Relaxed structures from a DFT study of interstitial Cr in BaTiO3 (R3m)

They can include metastable forms and reference structures, such as a clean host or a free molecule. Learned potentials proposed many of the starting structures, and made any amorphous part.

A periodic cell (Ba26CrO78Ti26, charge +2, atomic moments summing to 3.5 μB), relaxed in r2SCAN:
131
Lattice="-2.8399 11.4772 -4.6628 -8.5196 -1.6396 -9.3255 -5.6797 6.5584 9.3255" pbc="T T T"
Ba -11.347 9.82 -13.973
O -9.887 4.13 -11.55
O -9.988 9.048 -11.502
Ti -11.402 9.854 -10.574
O -8.502 3.282 -9.237
O -9.994 5.779 -9.184
O -11.45 8.181 -9.186
O -12.82 10.68 -9.228
O -7.169 10.686 -9.188
O -9.963 10.757 -9.185
O -14.209 13.088 -9.226
Ba -8.916 8.425 -8.979
Ti -8.504 1.6 -8.221
Ti -11.41 6.508 -8.191
Ti -8.515 11.551 -8.21
Ba -8.527 4.933 -6.973
Ba -5.698 9.824 -6.974
O -8.528 0.003 -6.907
O -9.966 2.481 -6.896
O -7.067 2.484 -6.893
O -11.381 4.887 -6.885
O -5.679 4.918 -6.91
O -7.146 7.396 -6.855
Ba -11.407 9.851 -6.932
O -12.756 12.312 -6.901
O -9.949 12.336 -6.899
O -9.945 7.391 -6.814
O -8.545 9.825 -6.813
Ti -5.679 3.242 -5.889
Ti -11.345 3.262 -5.897
Ti -11.346 13.123 -5.95
Ti -8.507 8.175 -5.814
Ba -8.524 1.647 -4.661
Ba -8.461 11.448 -4.669
O -5.671 1.663 -4.568
O -9.919 4.11 -4.559
O -7.118 4.119 -4.564
O -4.223 4.124 -4.568
Ba -11.362 6.522 -4.638
Ba -5.667 6.549 -4.62
O -4.265 9.011 -4.553
O -11.328 11.373 -4.612
O -5.668 11.434 -4.562
Ba -14.172 11.461 -4.632
O -8.511 6.528 -4.528
O -12.75 8.988 -4.543
O -9.946 8.979 -4.513
O -7.065 9.014 -4.529
O -15.578 13.929 -4.541
O -12.771 13.934 -4.543
Ti -8.507 4.903 -3.567
Ti -2.838 4.914 -3.577
Ti -11.341 9.744 -3.568
Ti -5.646 9.821 -3.566
Ti -14.172 14.74 -3.58
Ba -10.975 12.895 -2.616
Ba -11.354 3.272 -2.321
Ba -5.663 3.297 -2.317
Ba -14.192 8.163 -2.319
Ba -8.494 8.168 -2.293
Ba -2.811 8.198 -2.286
Ba -5.665 13.112 -2.328
O -4.239 0.851 -2.229
O -2.818 3.248 -2.232
O -8.522 3.258 -2.239
O -12.756 5.727 -2.212
O -9.963 5.74 -2.206
O -7.061 5.736 -2.213
O -4.258 5.745 -2.222
O -11.362 8.156 -2.217
O -5.652 8.159 -2.215
O -9.847 10.614 -2.215
O -7.069 10.637 -2.208
O -12.778 10.67 -2.221
O -4.24 10.677 -2.239
O -14.143 13.134 -2.165
O -8.436 13.053 -2.226
O -12.772 15.516 -2.162
Ti -2.818 1.638 -1.247
Ti -11.34 6.538 -1.228
Ti -5.655 6.551 -1.241
Ti -14.176 11.37 -1.196
Ti -8.419 11.415 -1.216
Cr -12.746 13.911 -1.043
O -7 2.486 0.046
Ba -8.491 4.903 0.024
Ba -2.811 4.914 0.006
Ba -11.328 9.819 0.013
Ba -5.66 9.813 0.032
Ba -8.5 14.73 0.009
O -4.228 2.479 0.097
O -1.37 2.477 0.094
O -11.339 4.88 0.136
O -5.643 4.895 0.111
O -12.799 7.39 0.117
O -9.915 7.382 0.116
O -7.125 7.379 0.121
O -4.254 7.365 0.12
O -8.498 9.807 0.117
O -12.77 12.34 0.098
O -9.968 12.311 0.123
O -7.075 12.285 0.118
O -11.4 14.723 0.1
Ti -5.588 3.299 1.07
Ti -8.509 8.181 1.095
Ti -5.67 13.114 1.091
Ti -11.257 13.049 1.227
O -7.125 4.093 2.441
O -4.234 4.105 2.426
Ba -11.354 6.531 2.37
O -8.534 6.505 2.447
Ba -5.676 6.551 2.355
O -9.966 9.037 2.442
Ba -8.482 11.451 2.365
O -9.934 13.929 2.422
O -7.125 13.941 2.448
O -8.523 16.345 2.45
O -7.087 9.012 2.452
O -4.306 9.002 2.464
O -5.674 11.439 2.451
Ti -5.69 9.819 3.436
Ti -8.428 4.947 3.469
Ti -8.488 14.751 3.45
Ba -8.512 8.197 4.684
O -7.103 5.715 4.762
O -4.301 5.733 4.777
O -5.694 8.137 4.786
O -7.11 10.665 4.779
O -8.507 13.09 4.767
Ti -5.66 6.547 5.779
O -7.119 7.368 7.098

A periodic cell (Ba26CrO78Ti26, charge +6), relaxed in r2SCAN:
131
Lattice="-2.8399 11.4772 -4.6628 -8.5196 -1.6396 -9.3255 -5.6797 6.5584 9.3255" pbc="T T T"
O -9.98 9.043 -11.601
Ti -11.429 9.875 -10.568
O -9.962 5.738 -9.255
Ba -8.6 8.307 -9.3
O -8.516 3.261 -9.233
O -11.356 8.168 -9.2
O -12.83 10.659 -9.226
O -9.927 10.71 -9.208
O -14.217 13.073 -9.201
Ti -8.587 1.627 -8.236
Ti -11.444 6.616 -8.161
Ti -8.545 11.545 -8.225
Ba -11.36 9.867 -7.012
Ba -5.702 9.873 -6.977
O -8.572 -0.021 -6.893
O -10.015 2.444 -6.898
O -11.398 4.831 -6.895
Ba -8.576 4.878 -6.95
O -5.683 4.908 -6.941
O -12.761 7.396 -6.892
O -9.907 7.354 -6.898
O -7.104 7.371 -6.9
O -8.542 9.766 -6.885
O -12.79 12.264 -6.868
O -7.106 2.483 -6.842
O -10.021 12.32 -6.811
Ti -11.397 3.23 -5.904
Ti -5.702 3.301 -5.873
Ti -8.569 8.195 -5.894
Ti -11.324 13.322 -5.863
Ba -8.529 1.643 -4.653
Ba -11.382 6.426 -4.683
Ba -8.432 11.472 -4.734
Ba -2.922 11.484 -4.669
O -9.94 4.086 -4.571
O -7.125 4.118 -4.566
O -8.526 6.501 -4.574
Ba -5.672 6.544 -4.647
O -9.975 8.935 -4.613
O -7.097 9.009 -4.557
O -4.309 8.998 -4.6
O -12.8 9.138 -4.582
Ba -14.235 11.536 -4.606
O -15.66 13.991 -4.587
O -12.865 13.977 -4.622
O -4.28 -0.747 -4.542
O -5.706 1.648 -4.525
O -4.231 4.153 -4.542
O -5.69 11.438 -4.548
O -10.96 11.462 -3.9
Ti -8.529 4.895 -3.618
Ti -2.838 4.946 -3.562
Ti -11.365 9.47 -3.583
Ti -5.672 9.8 -3.609
Ti -14.392 14.819 -3.58
O -9.092 12.561 -2.373
Ba -11.404 3.271 -2.333
O -8.544 3.289 -2.262
Ba -5.658 3.303 -2.326
Ba -8.397 7.991 -2.325
O -11.479 8.148 -2.292
Ba -14.264 8.186 -2.285
Ba -2.873 8.215 -2.322
Ba -5.677 13.121 -2.326
Ba -11.695 13.755 -2.332
O -4.261 0.854 -2.225
O -2.857 3.272 -2.205
O -12.796 5.722 -2.242
O -7.035 5.722 -2.216
O -10.017 5.756 -2.228
O -4.23 5.769 -2.215
O -5.665 8.16 -2.229
O -7.066 10.637 -2.198
O -15.458 10.676 -2.231
O -4.238 10.665 -2.223
O -14.246 13.138 -2.238
O -12.825 15.833 -2.206
Cr -10.558 11.474 -2.105
O -9.781 10.059 -2.044
O -12.229 10.935 -1.953
Ti -5.632 6.559 -1.26
Ti -2.851 1.652 -1.244
Ti -11.421 6.444 -1.21
Ti -14.341 11.623 -1.05
Ti -8.204 11.31 -0.984
O -10.351 12.003 -0.428
Ba -2.845 4.924 0.019
Ba -8.565 5.002 0.001
O -7.19 12.371 0.044
Ba -8.583 14.796 0.023
O -1.456 2.483 0.108
O -7.195 2.576 0.078
O -11.42 4.945 0.057
O -5.677 4.938 0.096
O -12.873 7.364 0.105
O -9.913 7.428 0.109
O -7.14 7.421 0.122
O -4.23 7.403 0.12
Ba -5.599 9.792 0.057
O -11.38 14.723 0.141
O -4.391 2.468 0.164
Ba -11.454 9.644 0.248
O -8.482 9.886 0.179
O -12.887 12.382 0.155
Ti -5.717 3.421 1.061
Ti -8.52 8.142 1.137
Ti -11.571 13.194 1.218
Ti -5.57 13.197 1.228
O -9.916 13.874 2.349
O -4.326 4.011 2.444
Ba -11.427 6.59 2.371
Ba -5.677 6.588 2.363
O -8.517 6.656 2.446
O -7.065 9.05 2.441
Ba -8.535 11.482 2.421
O -5.704 11.453 2.41
O -7.127 13.937 2.44
O -8.57 16.34 2.404
O -7.144 4.209 2.452
O -9.984 9.056 2.48
Ti -5.749 9.864 3.425
Ti -8.563 14.742 3.375
Ti -8.536 5.13 3.51
Ba -8.539 8.269 4.714
O -4.342 5.728 4.755
O -7.136 5.804 4.763
O -5.666 8.192 4.772
O -7.108 10.68 4.751
O -8.505 13.1 4.776
Ti -5.691 6.589 5.754
O -7.149 7.418 7.097

A periodic cell (Ba26CrO78Ti26, charge +3, atomic moments summing to 2.7 μB), relaxed in r2SCAN:
131
Lattice="-2.8399 11.4772 -4.6628 -8.5196 -1.6396 -9.3255 -5.6797 6.5584 9.3255" pbc="T T T"
O -9.936 3.97 -11.451
O -9.965 9.031 -11.541
Ti -11.348 9.758 -10.527
O -8.625 3.217 -9.28
Ba -8.497 8.195 -9.295
O -10.002 5.764 -9.188
O -11.345 8.224 -9.234
O -12.79 10.676 -9.226
O -9.897 10.681 -9.228
O -7.103 10.66 -9.205
O -14.183 13.082 -9.191
Ti -11.34 6.614 -8.196
Ti -8.513 11.469 -8.24
Ti -8.367 1.544 -8.032
Ba -8.531 4.906 -6.963
Ba -5.663 9.795 -6.978
Ba -11.336 9.853 -6.972
O -8.526 0.011 -6.93
O -9.975 2.476 -6.859
O -7.11 2.455 -6.922
O -5.68 4.855 -6.865
O -12.782 7.415 -6.902
O -9.914 7.406 -6.891
O -7.117 7.363 -6.884
O -8.487 9.807 -6.888
O -12.735 12.292 -6.869
O -9.931 12.302 -6.879
O -11.375 4.911 -6.816
Ti -5.62 3.278 -5.851
Ti -8.496 8.196 -5.908
Ti -11.327 13.108 -5.897
Ti -11.332 3.249 -5.812
Ba -11.294 6.525 -4.668
Ba -8.502 1.631 -4.605
O -5.668 1.611 -4.559
O -8.503 6.513 -4.556
Ba -5.673 6.538 -4.645
O -12.677 9.036 -4.609
O -9.907 9.037 -4.561
O -7.042 9.041 -4.561
Ba -14.157 11.449 -4.636
Ba -8.486 11.469 -4.644
O -5.642 11.508 -4.577
Ba -16.992 16.372 -4.644
O -9.901 4.095 -4.53
O -7.1 4.089 -4.548
O -4.221 4.076 -4.536
O -4.271 9.027 -4.542
O -11.316 11.449 -4.547
O -15.594 13.93 -4.547
O -12.8 13.927 -4.533
O -9.925 13.925 -4.538
Ti -8.486 4.899 -3.563
Ti -2.81 4.901 -3.591
Ti -11.263 9.858 -3.582
Ti -14.173 14.738 -3.568
Ti -5.653 9.75 -3.531
Ba -13.807 7.971 -2.606
Ba -11.324 3.248 -2.292
Ba -5.65 3.272 -2.276
Ba -8.51 8.19 -2.322
O -5.682 8.209 -2.251
Ba -2.82 8.158 -2.284
Ba -11.334 13.107 -2.298
Ba -5.677 13.13 -2.303
O -4.196 0.862 -2.227
O -8.483 3.239 -2.209
O -12.678 5.693 -2.207
O -9.906 5.715 -2.202
O -7.072 5.763 -2.234
O -4.302 5.766 -2.176
O -11.274 8.125 -2.216
O -12.801 10.648 -2.215
O -9.91 10.658 -2.228
O -7.117 10.682 -2.229
O -4.217 10.678 -2.227
O -14.215 13.045 -2.218
O -8.527 13.088 -2.219
O -12.756 15.56 -2.203
O -2.731 3.326 -2.126
Ti -2.815 1.472 -1.169
Ti -11.253 6.496 -1.209
Ti -5.718 6.55 -1.235
Ti -14.056 11.533 -1.164
Ti -8.494 11.452 -1.232
Cr -1.398 4.072 -1.042
O -1.412 2.568 0.047
Ba -8.496 4.894 0.04
Ba -11.332 9.802 0.018
Ba -5.679 9.84 0.008
Ba -8.504 14.722 0.023
O -4.301 2.501 0.141
O -11.336 4.876 0.126
O -5.763 4.909 0.137
O -12.808 7.392 0.128
O -9.909 7.366 0.125
O -7.13 7.404 0.097
O -4.271 7.479 0.141
O -8.526 9.805 0.102
O -12.796 12.24 0.099
O -9.98 12.283 0.125
O -7.07 12.306 0.104
O -11.365 14.679 0.133
Ba -3.235 5.145 0.364
Ti -5.717 3.215 1.139
Ti -8.498 8.189 1.095
Ti -11.299 13.119 1.148
Ti -5.652 13.096 1.095
Ba -8.498 11.457 2.334
Ba -11.307 6.522 2.371
Ba -5.721 6.571 2.398
O -7.067 9.028 2.425
O -5.676 11.447 2.426
O -9.92 13.907 2.447
O -7.134 4.081 2.466
O -4.256 4.112 2.514
O -8.505 6.515 2.457
O -9.968 9.02 2.454
O -7.122 13.927 2.463
O -8.516 16.341 2.452
Ti -8.513 4.9 3.437
Ti -5.651 9.839 3.381
Ti -8.473 14.745 3.439
O -5.643 8.09 4.721
Ba -8.481 8.169 4.691
O -7.058 5.703 4.787
O -4.259 5.699 4.814
O -7.096 10.65 4.784
O -8.493 13.062 4.808
Ti -5.649 6.471 5.762
O -7.094 7.388 7.108

A periodic cell (Ba26CrO78Ti26, charge +5, atomic moments summing to 0.9 μB), relaxed in r2SCAN:
131
Lattice="-2.8399 11.4772 -4.6628 -8.5196 -1.6396 -9.3255 -5.6797 6.5584 9.3255" pbc="T T T"
O -10.073 9.004 -11.56
O -9.943 4.124 -11.538
Ti -11.213 9.923 -10.336
Ba -8.489 -1.623 -9.275
Ba -8.521 8.194 -9.296
O -9.918 10.66 -9.267
O -8.497 3.223 -9.206
O -9.881 5.706 -9.192
O -11.292 8.168 -9.185
O -12.72 10.66 -9.159
O -7.115 10.677 -9.221
Ti -8.468 1.643 -8.188
Ti -8.388 11.557 -8.191
Ti -11.211 6.421 -8.132
Ti -13.973 11.486 -8.031
O -7.071 7.353 -6.954
Ba -5.667 9.83 -7.043
O -8.563 -0.072 -6.87
O -9.957 2.474 -6.885
O -7.061 2.458 -6.895
O -11.315 4.895 -6.877
Ba -8.482 4.877 -6.94
O -5.654 4.914 -6.898
O -9.875 7.354 -6.879
Ba -11.296 9.836 -6.89
O -8.516 9.786 -6.907
O -12.789 12.329 -6.927
O -10.004 12.337 -6.938
O -12.744 7.389 -6.67
Ti -5.614 3.259 -5.903
Ti -11.283 3.216 -5.793
Ti -8.567 8.232 -5.847
Ti -11.266 13.228 -5.834
Ba -8.598 11.565 -4.806
O -7.039 8.934 -4.663
O -5.668 11.441 -4.658
O -5.642 1.631 -4.605
Ba -8.461 1.654 -4.629
O -9.922 4.062 -4.565
O -4.212 4.125 -4.565
Ba -11.338 6.515 -4.586
O -8.513 6.486 -4.572
Ba -5.676 6.509 -4.627
O -9.936 9.015 -4.582
O -11.374 11.426 -4.56
Ba -14.191 11.49 -4.623
O -15.597 13.933 -4.572
O -12.823 13.945 -4.562
O -9.974 13.947 -4.611
O -7.106 4.108 -4.539
O -12.798 9.041 -4.52
O -4.217 8.997 -4.523
Ti -5.644 9.813 -3.806
Ti -8.497 4.894 -3.564
Ti -14.248 14.745 -3.567
Ti -2.819 4.934 -3.549
Ti -11.383 9.879 -3.53
O -7.473 10.686 -2.763
Ba -8.665 8.061 -2.351
O -4.285 0.829 -2.292
Ba -11.355 3.283 -2.286
Ba -5.646 3.306 -2.318
Ba -11.454 13.154 -2.34
O -8.607 13.154 -2.255
Ba -5.621 13.231 -2.336
O -8.521 3.278 -2.229
O -2.865 3.282 -2.22
O -12.789 5.734 -2.19
O -9.992 5.713 -2.205
O -7.083 5.798 -2.199
O -4.344 5.896 -2.22
O -11.391 8.143 -2.204
Ba -14.178 8.197 -2.237
Ba -2.863 8.221 -2.23
O -12.811 10.661 -2.238
O -10.038 10.674 -2.211
O -14.223 13.083 -2.204
O -12.76 15.603 -2.198
O -4.919 10.682 -2.056
O -6.053 8.567 -1.968
Cr -6.641 10.275 -1.45
Ti -2.746 1.691 -1.207
Ti -11.367 6.538 -1.207
Ti -14.208 11.469 -1.239
Ti -8.825 11.646 -1.191
Ti -5.74 6.451 -1.069
O -6.901 11.85 -0.461
O -8.076 9.777 -0.358
Ba -2.822 4.917 0.038
Ba -11.376 9.793 0.041
O -5.706 14.73 0.043
Ba -8.498 14.782 0.044
O -4.324 2.477 0.111
O -1.422 2.458 0.063
O -11.374 4.887 0.141
Ba -8.554 4.893 0.051
O -5.685 4.916 0.064
O -12.8 7.374 0.144
O -9.866 7.42 0.116
O -12.693 12.3 0.101
O -9.859 12.271 0.14
O -11.325 14.742 0.068
O -7.041 7.308 0.227
O -4.155 7.373 0.175
Ba -5.316 9.68 0.629
Ti -5.603 3.292 1.176
Ti -8.434 8.003 1.249
Ti -11.479 13.118 1.236
O -7.142 13.928 2.345
O -7.14 4.132 2.416
O -4.289 4.103 2.392
Ba -11.334 6.541 2.358
O -8.519 6.579 2.433
O -9.919 9.091 2.375
Ba -8.44 11.432 2.363
O -5.688 11.588 2.399
O -9.898 13.958 2.446
O -8.528 16.398 2.431
Ba -5.622 6.502 2.457
O -7.081 9.037 2.482
Ti -8.484 14.666 3.43
Ti -8.509 4.797 3.497
Ti -5.651 9.727 3.727
Ba -8.489 8.189 4.707
O -8.496 13.101 4.739
O -7.047 5.758 4.779
O -4.281 5.76 4.795
O -5.692 8.231 4.816
O -7.106 10.691 4.807
Ti -5.655 6.444 5.877
O -7.145 7.413 7.09

A periodic cell (Ba12CrO36Ti12, charge +4, atomic moments summing to 1.8 μB), relaxed in r2SCAN:
61
Lattice="-5.6797 6.5584 -4.6628 2.8399 8.198 4.6628 5.6797 6.5584 -4.6628" pbc="T T T"
O 0.023 14.622 -6.956
Ba 0.117 9.865 -6.876
O -1.359 12.215 -6.933
O 1.486 12.277 -6.825
Ti -0.133 13.098 -5.877
Ti -2.841 8.125 -5.436
O -4.258 8.987 -4.675
O 4.304 8.974 -4.669
O 2.91 6.497 -4.591
O 1.388 9.024 -4.563
Ba -2.808 11.435 -4.649
Ba 2.819 11.473 -4.63
O 4.238 13.923 -4.601
Ba 0.126 6.5 -4.489
O -1.453 9.034 -4.502
O 0 11.451 -4.51
O -2.844 6.555 -4.432
O 1.164 14.335 -4.201
O 2.559 16.345 -4.212
Ti 5.612 9.894 -3.648
Ti 0.067 9.815 -3.52
Ti -2.924 4.898 -3.382
Ti 3.136 14.663 -3.372
Cr 0.846 15.876 -3.172
O 4.237 10.628 -2.514
O 0.322 17.586 -2.546
Ba 2.817 8.161 -2.382
Ba 5.753 13.088 -2.352
O -0.915 15.476 -2.369
O -2.751 3.216 -2.255
O -4.217 10.64 -2.323
O -2.796 13.062 -2.274
O 2.868 13.057 -2.291
O 4.408 15.504 -2.269
O -1.339 5.683 -2.236
O 1.49 5.651 -2.23
O 0.039 8.118 -2.227
O 1.422 10.63 -2.243
Ba -0.059 12.987 -2.222
Ba -2.862 8.198 -2.134
O -1.481 10.603 -2.107
O 1.702 15.424 -1.815
Ti 0.048 6.484 -1.277
Ti -2.884 11.496 -1.247
Ti 2.66 11.553 -1.156
Ti 5.846 16.377 -1.24
Ba 5.351 9.988 -0.547
O 0.048 4.862 0.019
O 4.197 7.349 -0.032
Ba 0.004 9.832 0.019
O 2.815 9.793 0.049
O 1.456 12.28 0.029
O 4.302 12.307 0.041
O 7.097 12.315 -0.02
Ba -2.805 14.704 0.026
O 1.452 7.363 0.095
O -1.372 12.313 0.177
Ti 2.821 8.141 1.015
Ti 5.752 13.089 1.014
Ba 2.961 11.416 2.288
O 1.529 9.008 2.413

A periodic cell (Ba12CrO36Ti12, charge +4, atomic moments summing to 1.8 μB), relaxed in r2SCAN:
61
Lattice="-5.6797 6.5584 -4.6628 2.8399 8.198 4.6628 5.6797 6.5584 -4.6628" pbc="T T T"
O 2.817 9.837 -6.981
Ba 0.005 9.887 -6.974
O -2.782 9.717 -6.863
O 1.214 12.343 -6.941
O 1.41 17.191 -6.947
Ti 0.008 13.25 -5.878
Ti -2.713 8.229 -5.809
O 4.271 9.032 -4.825
O 1.378 9.103 -4.658
Ba 2.733 11.583 -4.685
O 1.204 13.946 -4.659
O -2.881 6.507 -4.58
Ba 0.05 6.627 -4.564
O 2.795 6.551 -4.585
O -4.27 9.017 -4.587
O -0.096 11.485 -4.615
O 4.219 13.944 -4.645
O 2.798 16.353 -4.567
O -1.397 8.922 -4.525
O 1.405 18.903 -4.528
Ba -2.748 11.223 -4.422
Ti 0.09 10.016 -3.574
Ti 5.884 9.875 -3.474
Ti 2.879 14.911 -3.38
Ba 3.088 8.793 -2.719
O -1.436 15.513 -2.356
Ba 0.035 3.261 -2.313
O -1.454 5.777 -2.27
Ba -2.873 8.185 -2.27
O 5.646 8.26 -2.327
O 1.376 10.724 -2.35
Ba 5.719 13.142 -2.253
Ba 0.011 13.16 -2.316
O 2.818 13.154 -2.262
O 4.225 15.589 -2.322
O 3.86 5.957 -2.17
O -1.395 10.547 -2.214
O 4.275 10.86 -2.22
O -2.782 13.003 -2.189
O 1.431 15.549 -2.239
O 1.45 5.463 -2.065
O 0.724 7.793 -1.979
Cr 2.278 6.851 -1.32
Ti 5.755 16.513 -1.262
Ti 2.919 11.65 -1.171
Ti -2.716 11.514 -1.134
Ti -0.268 6.396 -0.991
O 3.852 7.34 -0.198
Ba 0.014 0.034 -0.013
Ba 0.053 9.816 -0.03
Ba 5.694 9.899 0.038
O -0.091 4.873 0.088
O 2.797 9.812 0.05
O -1.41 12.252 0.067
O 1.387 12.341 0.054
O 4.218 12.345 0.095
O 1.437 7.093 0.242
Ti 0.035 13.11 1.049
Ti 5.711 13.179 1.071
Ti 2.866 8.354 1.205
O 1.381 8.996 2.321

A periodic cell (Ba12CrO36Ti12, charge +4, atomic moments summing to 1.8 μB), relaxed in r2SCAN:
61
Lattice="-5.6797 6.5584 -4.6628 2.8399 8.198 4.6628 5.6797 6.5584 -4.6628" pbc="T T T"
Ba 0.25 12.864 -8.631
Ba -0.021 9.825 -6.87
O 2.849 9.833 -6.93
O 1.458 17.286 -6.921
O -2.845 9.792 -6.842
O -1.376 12.3 -6.792
O 0.023 14.755 -6.801
O 1.461 12.279 -6.675
Ti -2.705 8.295 -5.719
Ti 0.063 13.123 -5.672
O 4.51 8.4 -5.104
Ba -2.813 11.453 -4.66
O -1.371 9.007 -4.568
O 1.548 8.988 -4.643
Ba 2.904 11.457 -4.633
O 4.234 13.943 -4.586
Ba 0.02 16.387 -4.561
O 2.83 16.416 -4.613
O -2.827 6.477 -4.508
O -4.196 8.974 -4.456
O 0.017 11.448 -4.505
O -1.41 13.9 -4.502
O 1.42 13.947 -4.494
O 1.471 18.811 -4.538
Ti 2.882 14.625 -3.464
Ti 5.944 9.89 -3.389
Ti -0.043 9.972 -3.399
Ba 2.935 8.152 -2.491
Ba 0.076 3.442 -2.37
Ba 5.667 13.085 -2.362
O -1.386 5.718 -2.278
O 1.414 5.753 -2.342
O 0.015 8.16 -2.272
O 4.238 10.629 -2.325
O -1.422 10.704 -2.3
O 1.439 10.661 -2.287
O 2.85 13.109 -2.276
O 4.217 15.572 -2.296
Ba -2.788 8.178 -2.23
Ba -0.033 13.178 -2.21
O 1.32 15.584 -2.199
Ti 0.045 6.583 -1.306
Ti 2.911 11.406 -1.268
Ti 5.514 16.474 -1.261
Ti -2.826 11.404 -0.91
O 1.449 7.267 -0.103
O 2.872 9.789 -0.104
Ba -0.046 9.866 -0.062
O 4.327 12.254 0.031
O 5.75 14.611 -0.009
Ba 2.869 14.767 -0.015
O 0.005 4.762 0.071
O -1.416 12.237 0.061
O 1.44 12.288 0.074
Ti 2.762 8.16 0.742
Ti 5.674 13.127 1.073
Ti 0.194 13.082 1.166
O 1.257 9.072 1.936
O 4.036 9.202 2.505
O 2.643 7.052 2.58
Cr 2.479 8.787 3.126

A periodic cell (Ba26CrO78Ti26, charge +6), relaxed in r2SCAN:
131
Lattice="-2.8399 11.4772 -4.6628 -8.5196 -1.6396 -9.3255 -5.6797 6.5584 9.3255" pbc="T T T"
O -10.058 9.01 -11.565
O -9.927 4.132 -11.538
Ti -11.183 9.927 -10.324
Ba -8.484 -1.621 -9.277
Ba -8.506 8.191 -9.296
O -9.9 10.67 -9.266
O -8.486 3.223 -9.21
O -9.874 5.71 -9.197
O -11.284 8.183 -9.21
O -12.718 10.664 -9.172
O -7.106 10.682 -9.228
Ti -8.459 1.64 -8.199
Ti -8.375 11.562 -8.196
Ti -11.202 6.416 -8.134
Ti -13.953 11.506 -8.025
Ba -5.667 9.827 -7.062
O -7.059 7.349 -6.962
O -8.557 -0.074 -6.878
O -9.948 2.479 -6.891
O -7.042 2.459 -6.903
O -11.311 4.901 -6.891
Ba -8.471 4.875 -6.944
O -5.636 4.917 -6.907
O -9.872 7.356 -6.895
Ba -11.29 9.845 -6.89
O -8.508 9.787 -6.913
O -12.77 12.341 -6.931
O -9.994 12.348 -6.942
O -12.734 7.397 -6.665
Ti -5.605 3.252 -5.909
Ti -8.581 8.237 -5.854
Ti -11.278 3.215 -5.802
Ti -11.259 13.236 -5.84
Ba -8.599 11.572 -4.822
O -7.031 8.928 -4.674
O -5.676 11.455 -4.67
O -5.63 1.637 -4.614
Ba -8.451 1.66 -4.639
O -9.919 4.06 -4.573
O -4.2 4.133 -4.57
Ba -11.337 6.513 -4.599
O -8.509 6.481 -4.582
Ba -5.669 6.505 -4.627
O -9.924 9.012 -4.6
O -11.361 11.433 -4.562
Ba -14.183 11.496 -4.627
O -15.594 13.941 -4.578
O -12.816 13.954 -4.568
O -9.961 13.958 -4.614
O -7.098 4.108 -4.548
O -4.221 9.01 -4.498
O -12.784 9.053 -4.522
Ti -5.666 9.843 -3.853
Ti -8.494 4.886 -3.578
Ti -14.242 14.753 -3.576
Ti -2.815 4.944 -3.549
Ti -11.406 9.878 -3.54
O -7.501 10.619 -2.78
Ba -8.707 8.028 -2.38
O -4.278 0.837 -2.299
Ba -11.349 3.286 -2.296
Ba -5.642 3.314 -2.333
Ba -11.459 13.158 -2.349
O -8.594 13.155 -2.271
Ba -5.605 13.252 -2.346
O -8.509 3.285 -2.232
O -2.861 3.294 -2.227
O -12.784 5.738 -2.189
O -9.995 5.708 -2.21
O -7.067 5.816 -2.197
O -4.33 5.904 -2.219
O -11.389 8.145 -2.21
Ba -14.177 8.207 -2.247
Ba -2.827 8.208 -2.235
O -12.798 10.665 -2.245
O -10.023 10.672 -2.208
O -14.215 13.087 -2.211
O -12.754 15.606 -2.207
O -4.997 10.694 -2.043
O -6.115 8.584 -1.902
Cr -6.658 10.218 -1.461
Ti -2.743 1.71 -1.226
Ti -11.393 6.522 -1.23
Ti -14.198 11.473 -1.24
Ti -8.824 11.668 -1.241
Ti -5.721 6.429 -1.044
O -6.866 11.795 -0.539
O -7.99 9.71 -0.397
Ba -8.557 4.897 0.041
Ba -2.803 4.921 0.035
Ba -11.375 9.795 0.036
O -5.705 14.726 0.033
Ba -8.494 14.786 0.042
O -4.318 2.484 0.106
O -1.414 2.461 0.058
O -11.369 4.899 0.129
O -5.672 4.916 0.066
O -12.791 7.374 0.134
O -9.828 7.448 0.129
O -12.677 12.3 0.092
O -9.813 12.257 0.133
O -11.309 14.744 0.056
O -7.021 7.313 0.233
O -4.154 7.382 0.159
Ba -5.288 9.707 0.641
Ti -5.602 3.3 1.163
Ti -11.472 13.109 1.244
Ti -8.441 7.987 1.264
Ba -11.33 6.541 2.346
O -7.135 13.941 2.341
O -7.127 4.133 2.409
O -4.279 4.106 2.388
O -8.503 6.578 2.434
O -9.892 9.095 2.372
Ba -8.438 11.446 2.389
O -5.688 11.609 2.388
O -9.89 13.964 2.445
O -8.529 16.405 2.43
Ba -5.613 6.507 2.455
O -7.05 9.058 2.501
Ti -8.473 14.676 3.425
Ti -8.505 4.784 3.491
Ti -5.665 9.716 3.722
Ba -8.487 8.196 4.708
O -8.487 13.111 4.734
O -7.042 5.76 4.775
O -4.279 5.762 4.79
O -5.686 8.228 4.819
O -7.097 10.7 4.811
Ti -5.661 6.44 5.862
O -7.143 7.418 7.086
